Crystal record: Hf2PdPt3Au2 (C222)

Hf2PdPt3Au2 was built from HfPd2Cu (I4/mmm) by replacing Cu by Au, then replacing 75% of the Pd by Pt in an ordered pattern.

How was it computed?
The geometry is from r2SCAN (our DFT code, 500 eV cutoff) under symmetry constraints. Values from PBEsol (our DFT code) and the machine-learned potential PET-OMAD-S follow a separate relaxation.

Computing times, on virtual CPUs of a shared Intel Xeon server
Method | k-points | One run
r2SCAN (our DFT code) | 8×8×6 | 4.6 min on 2 CPUs
PBEsol (our DFT code) | 8×8×6 | 3.9 min on 1 CPU
r2SCAN+SOC (our DFT code) | 8×8×6 | 6.4 min on 4 CPUs
PET-OMAD-S | n/a | under 1 s on 1 CPU
PBEsol+DMFT (w2dynamics) | 8×8×6 | not given
One run is the wall time to compute the 8-atom cell from scratch, at fixed geometry with those k-points, plus any analysis of its bands, orbitals and charges, which differs between methods. DMFT's k-points and times are for primitive cells, which can have fewer atoms, and one run covers its bands and all the iterations of its loop.

The density of states is a broadened average over interpolated bands, and can be 20% or more from the value at the Fermi level itself.

Where are the atoms?
The crystal is orthorhombic (C222). Its primitive cell in POSCAR format:
Hf2PdPt3Au2
1.0
-2.0318 2.0318 4.0253
2.0318 -2.0318 4.0253
4.063 4.063 0
Au Pt Pd Hf
2 3 1 2
Direct
0.5 0.5 0.0052
0 0 0.4948
0.5 0 0.25
0 0.5 0.75
0.5 0 0.75
0 0.5 0.25
0 0 0.9958
0.5 0.5 0.5042

What does the calculation predict?
Property | Method and value
Formation energy (eV/atom) | r2SCAN gives −0.892, PBEsol gives −0.866, PET-OMAD-S gives −0.863
Volume per atom (Å³) | r2SCAN gives 16.61, PBEsol gives 16.31, PET-OMAD-S gives 16.30
Bulk modulus (GPa) | PBEsol gives 222, PET-OMAD-S gives 206
Density of states within 0.4 eV of E_F (states/eV per atom) | r2SCAN gives 0.28, PBEsol gives 0.29
Shear modulus (GPa) | PBEsol gives 94, PET-OMAD-S gives 84

It has no band gap in r2SCAN. VdW-DF2 in the program VASP disagrees on the volume per atom, giving 18.49 Å³. Dynamical mean-field theory (PBEsol+DMFT in w2dynamics; U = 5.1 eV and J = 0.7 eV on Pd d) describes the paramagnet at 600 K. Such results depend on U and J. The paramagnet is a Fermi liquid. It has a mass enhancement of 1.0 and no large unscreened d moment.

What is known of its stability?
At 0 K, r2SCAN finds no imaginary vibration at the zone centre. Its r2SCAN energy of mixing from HfPd2Au and HfPt2Au in the I4/mmm structure is −9 meV/atom.